Relaxed structures: Ba2ZrTiO6

One point defect at a time was put into Ba2ZrTiO6: O vacancy (next to 1 Ti); O interstitial. The perfect cell has 30 atoms. Its lattice was held, and the atoms relaxed.

A neutral O vacancy (next to 1 Ti) in Ba2ZrTiO6 (P4mm), 30-atom cell, spin-polarized, relaxed in PBEsol (VASP):
{"group": "C2/m", "cell": {"a": 11.66, "b": 8.128, "c": 9.14, "beta": 106.97}, "sites": [["Ba", "4f", 0.25, 0.25, 0.5], ["Ba", "8j", 0.0804, 0.2521, 0.8326], ["O", "2a", 0, 0, 0], ["O", "4h", 0, 0.2432, 0.5], ["O", "4i", 0.0813, 0, 0.3373], ["O", "4i", 0.0848, 0.5, 0.3242], ["O", "4i", 0.1645, 0, 0.6653], ["O", "4i", 0.1672, 0.5, 0.6663], ["O", "4i", 0.244, 0.5, 0.0044], ["O", "8j", 0.1653, 0.2599, 0.1644], ["Ti", "2c", 0, 0, 0.5], ["Ti", "4i", 0.1865, 0.5, 0.1847], ["Zr", "2d", 0, 0.5, 0.5], ["Zr", "4i", 0.1669, 0, 0.1664]]}

A neutral O interstitial in Ba2ZrTiO6 (P4mm), 30-atom cell, relaxed in PBEsol (VASP):
31
Lattice="4.1803 -5.7473 0.0086 -4.1684 0 -5.7558 4.1921 5.7473 -5.7387" pbc="T T T"
Ba 4.193 -0.017 -11.442
O 2.033 1.481 -10.065
O 2.082 4.292 -10.088
Zr 2.057 -0.009 -8.578
O 4.158 0.001 -8.616
Zr 6.276 0.017 -8.589
Ba 0.047 2.887 -8.625
O 0.006 0.121 -8.46
Ba 4.108 2.817 -8.496
O -2.114 1.475 -7.098
O 2.123 1.478 -7.098
O 6.157 1.5 -7.109
O 2.041 4.279 -7.108
O 2.083 -1.483 -7.05
O -0.04 2.753 -5.859
O -0.182 -2.961 -5.783
Ti 2.314 -2.921 -5.758
Ba -0.046 0.051 -5.772
Ba 4.268 0.094 -5.776
Ti -1.957 -2.879 -5.731
Ti 2.175 2.866 -5.711
O 4.008 2.907 -5.676
O 1.403 -1.547 -4.363
O 2.09 -4.214 -4.321
O 6.151 -1.502 -4.285
O 2.834 -1.429 -4.252
O 2.026 1.439 -4.322
Zr 2.066 -0.009 -2.836
Ba 4.269 -2.939 -2.732
O -0.049 0.082 -2.736
O 2.013 -1.49 -1.388
